Orthorhombic Ca2AuGe from first principles

Ca2AuGe was built from Ca2AgGe (Amm2; itself made from CaAg by substitution) by replacing Ag by Au.

The geometry is from PBEsol (VASP, 500 eV cutoff) under symmetry constraints. Single-point runs followed with LAK (VASP). Values from the machine-learned potential PET-OMat-S follow a separate relaxation.

Computing times, on virtual CPUs of a shared server
Method | k-points | One run
PBEsol (VASP) | 9×11×11 | 5.6 min on 1 CPU
LAK (VASP) | 9×11×11 | 8.3 min on 2 CPUs
PET-OMat-S | n/a | under 1 s on 1 CPU
One run is the wall time to compute the 4-atom cell from scratch, at fixed geometry with those k-points, plus any analysis of its bands, orbitals and charges, which differs between methods.

A machine-learned potential finds that this structure, once disturbed, distorts and gains at least 18 meV per atom. The density of states is a broadened average over interpolated bands, and can be 20% or more from the value at the Fermi level itself. The Fermi velocity is from interpolated bands, which at times puts it 10 to 20% too low.

The crystal is orthorhombic (Amm2). Its primitive cell in JSON:
{"lattice_angstrom": [[4.514, 0.0, 0.0], [0.0, 1.9369, 5.539], [0.0, -1.9369, 5.539]], "species": ["Ca", "Ca", "Ge", "Au"], "fractional": [[0.0, 0.8569, 0.8569], [0.5, 0.1451, 0.1451], [0.5, 0.4281, 0.4281], [0.0, 0.5699, 0.5699]]}

Formation energy (eV/atom): PBEsol gives −0.670, PET-OMat-S gives −0.666
Volume per atom (Å³): PBEsol gives 24.21, PET-OMat-S gives 25.15
Bulk modulus (GPa): PET-OMat-S gives 44
Density of states at E_F (states/eV per atom): PBEsol gives 0.63, LAK gives 0.50
Mean Fermi velocity (10⁵ m/s): PBEsol gives 3.7, LAK gives 4.2

It has no band gap in PBEsol.

At 0 K, PET-OMat-S finds it unstable, with imaginary vibration in a supercell of 32 atoms (down to 46i cm⁻¹).